Relaxed structures: PtPd3

In PtPd3, every Pd atom was replaced by Rh or Au. Each began in the structure of PtPd3, and the atoms and the lattice relaxed within its symmetry.

PtPd3 (Pm-3m), relaxed in BEEF-vdW (VASP):
{"group": "Pm-3m", "cell": {"a": 3.978}, "sites": [["Pd", "3c", 0, 0.5, 0.5], ["Pt", "1a", 0, 0, 0]]}

PtPd3 (Pm-3m), relaxed in r2SCAN+SOC (VASP):
{"group": "Pm-3m", "cell": {"a": 3.918}, "sites": [["Pd", "3c", 0, 0.5, 0.5], ["Pt", "1a", 0, 0, 0]]}

PtPd3 (Pm-3m), relaxed in HSE06 (our DFT code):
{"group": "Pm-3m", "cell": {"a": 3.907}, "sites": [["Pd", "3c", 0, 0.5, 0.5], ["Pt", "1a", 0, 0, 0]]}

PtPd3 (Pm-3m), relaxed in HSE12s (our DFT code):
{"group": "Pm-3m", "cell": {"a": 3.903}, "sites": [["Pd", "3c", 0, 0.5, 0.5], ["Pt", "1a", 0, 0, 0]]}

PtRh3 (Pm-3m), relaxed in HSE12s (our DFT code):
{"group": "Pm-3m", "cell": {"a": 3.806}, "sites": [["Pt", "1a", 0, 0, 0], ["Rh", "3c", 0, 0.5, 0.5]]}

PtRh3 (Pm-3m), relaxed in LDA (SIESTA):
{"group": "Pm-3m", "cell": {"a": 3.792}, "sites": [["Pt", "1a", 0, 0, 0], ["Rh", "3c", 0, 0.5, 0.5]]}

PtAu3 (Pm-3m), relaxed in BEEF-vdW (VASP):
{"group": "Pm-3m", "cell": {"a": 4.151}, "sites": [["Au", "3c", 0, 0.5, 0.5], ["Pt", "1a", 0, 0, 0]]}

PtAu3 (Pm-3m), relaxed in LDA (GPAW):
{"group": "Pm-3m", "cell": {"a": 4.026}, "sites": [["Au", "3c", 0, 0.5, 0.5], ["Pt", "1a", 0, 0, 0]]}

PtAu3 (Pm-3m), relaxed in r2SCAN+SOC (VASP):
{"group": "Pm-3m", "cell": {"a": 4.07}, "sites": [["Au", "3c", 0, 0.5, 0.5], ["Pt", "1a", 0, 0, 0]]}

PtAu3 (Pm-3m), relaxed in HSE06 (our DFT code):
{"group": "Pm-3m", "cell": {"a": 4.074}, "sites": [["Au", "3c", 0, 0.5, 0.5], ["Pt", "1a", 0, 0, 0]]}

PtAu3 (Pm-3m), relaxed in HSE12s (our DFT code):
{"group": "Pm-3m", "cell": {"a": 4.075}, "sites": [["Au", "3c", 0, 0.5, 0.5], ["Pt", "1a", 0, 0, 0]]}

PtAu3 (Pm-3m), held on the lattice of PtPd3, relaxed in r2SCAN (our DFT code):
{"group": "Pm-3m", "cell": {"a": 3.912}, "sites": [["Au", "3c", 0, 0.5, 0.5], ["Pt", "1a", 0, 0, 0]]}

PtAu3 (Pm-3m), held on the lattice of PtPd3, relaxed in PBEsol (our DFT code):
{"group": "Pm-3m", "cell": {"a": 3.882}, "sites": [["Au", "3c", 0, 0.5, 0.5], ["Pt", "1a", 0, 0, 0]]}

PtAu3 (Pm-3m), held on the lattice of PtPd3, relaxed in r2SCAN+SOC (VASP):
{"group": "Pm-3m", "cell": {"a": 3.918}, "sites": [["Au", "3c", 0, 0.5, 0.5], ["Pt", "1a", 0, 0, 0]]}

PtAu3 (Pm-3m), held on the lattice of PtPd3, relaxed in HSE06 (our DFT code):
{"group": "Pm-3m", "cell": {"a": 3.907}, "sites": [["Au", "3c", 0, 0.5, 0.5], ["Pt", "1a", 0, 0, 0]]}

PtAu3 (Pm-3m), held on the lattice of PtPd3, relaxed in HSE12s (our DFT code):
{"group": "Pm-3m", "cell": {"a": 3.903}, "sites": [["Au", "3c", 0, 0.5, 0.5], ["Pt", "1a", 0, 0, 0]]}

PtAu3 (Pm-3m), held on the lattice of PtPd3, relaxed in LDA (SIESTA):
{"group": "Pm-3m", "cell": {"a": 3.846}, "sites": [["Au", "3c", 0, 0.5, 0.5], ["Pt", "1a", 0, 0, 0]]}
